Relaxed structures: K3TaNb2O9

Biaxial strain was applied to K3TaNb2O9 in the (100) plane. Positive strain is tensile. Indices refer to the conventional cell of the ordered crystal (Cm). On the cubic axes of the simpler crystal in which Nb and Ta aren't told apart, (100) is of the type {110}. The atoms and the rest of the lattice relaxed, so that the only stress is the imposed one.

K3TaNb2O9 (Cm), -2% biaxial strain in the (100) plane, relaxed in PBEsol (VASP):
{"group": "Amm2", "cell": {"a": 11.718, "b": 5.544, "c": 5.754}, "sites": [["K", "2a", 0, 0, 0.9881], ["K", "4c", 0.3328, 0, 0.9843], ["Nb", "4c", 0.1663, 0, 0.5003], ["O", "2a", 0, 0, 0.466], ["O", "4c", 0.3327, 0, 0.4675], ["O", "4e", 0.5, 0.2496, 0.7237], ["O", "8f", 0.1663, 0.2499, 0.7223], ["Ta", "2b", 0.5, 0, 0.4856]]}

K3TaNb2O9 (Cm), -1% biaxial strain in the (100) plane, relaxed in PBEsol (VASP):
{"group": "Amm2", "cell": {"a": 11.837, "b": 5.601, "c": 5.71}, "sites": [["K", "2b", 0.5, 0, 0.9873], ["K", "4c", 0.167, 0, 0.9836], ["Nb", "4c", 0.3336, 0, 0.4989], ["O", "2b", 0.5, 0, 0.4688], ["O", "4c", 0.1671, 0, 0.4701], ["O", "4d", 0, 0.2496, 0.7241], ["O", "8f", 0.3336, 0.2496, 0.7216], ["Ta", "2a", 0, 0, 0.4844]]}

K3TaNb2O9 (Cm), +1% biaxial strain in the (100) plane, relaxed in PBEsol (VASP):
{"group": "Cm", "cell": {"a": 5.622, "b": 5.714, "c": 12.076, "beta": 90.09}, "sites": [["K", "2a", 0.4817, 0.5, 0.0045], ["K", "2a", 0.4831, 0.5, 0.3383], ["K", "2a", 0.4857, 0.5, 0.6717], ["Nb", "2a", 0.496, 0, 0.8346], ["Nb", "2a", 0.4966, 0, 0.5015], ["O", "2a", 0.4727, 0, 0.6768], ["O", "2a", 0.4738, 0, 0.01], ["O", "2a", 0.4741, 0, 0.3436], ["O", "4b", 0.2206, 0.2511, 0.8425], ["O", "4b", 0.2211, 0.2513, 0.5095], ["O", "4b", 0.2257, 0.2505, 0.1765], ["Ta", "2a", 0.4818, 0, 0.1685]]}

K3TaNb2O9 (Cm), +2% biaxial strain in the (100) plane, relaxed in PBEsol (VASP):
{"group": "Cm", "cell": {"a": 5.583, "b": 5.771, "c": 12.196, "beta": 90.12}, "sites": [["K", "2a", 0.4812, 0.5, 0.0037], ["K", "2a", 0.483, 0.5, 0.3373], ["K", "2a", 0.4852, 0.5, 0.6709], ["Nb", "2a", 0.4952, 0, 0.8329], ["Nb", "2a", 0.496, 0, 0.4997], ["O", "2a", 0.4738, 0, 0.6782], ["O", "2a", 0.4749, 0, 0.0115], ["O", "2a", 0.4753, 0, 0.3449], ["O", "4b", 0.2201, 0.2517, 0.8431], ["O", "4b", 0.2208, 0.2518, 0.51], ["O", "4b", 0.2264, 0.2505, 0.1772], ["Ta", "2a", 0.4813, 0, 0.167]]}

K3TaNb2O9 (Cm), +2% biaxial strain in the (100) plane, other dimensions held, relaxed in PBEsol (VASP):
{"group": "Cm", "cell": {"a": 5.666, "b": 5.771, "c": 12.196, "beta": 90.06}, "sites": [["K", "2a", 0.4833, 0.5, 0.0041], ["K", "2a", 0.4847, 0.5, 0.3373], ["K", "2a", 0.487, 0.5, 0.6711], ["Nb", "2a", 0.4986, 0, 0.8333], ["Nb", "2a", 0.4992, 0, 0.5001], ["O", "2a", 0.4722, 0, 0.6782], ["O", "2a", 0.4733, 0, 0.0116], ["O", "2a", 0.4734, 0, 0.3448], ["O", "4b", 0.2186, 0.2529, 0.8428], ["O", "4b", 0.2191, 0.2531, 0.5096], ["O", "4b", 0.2238, 0.2513, 0.1768], ["Ta", "2a", 0.4859, 0, 0.1675]]}
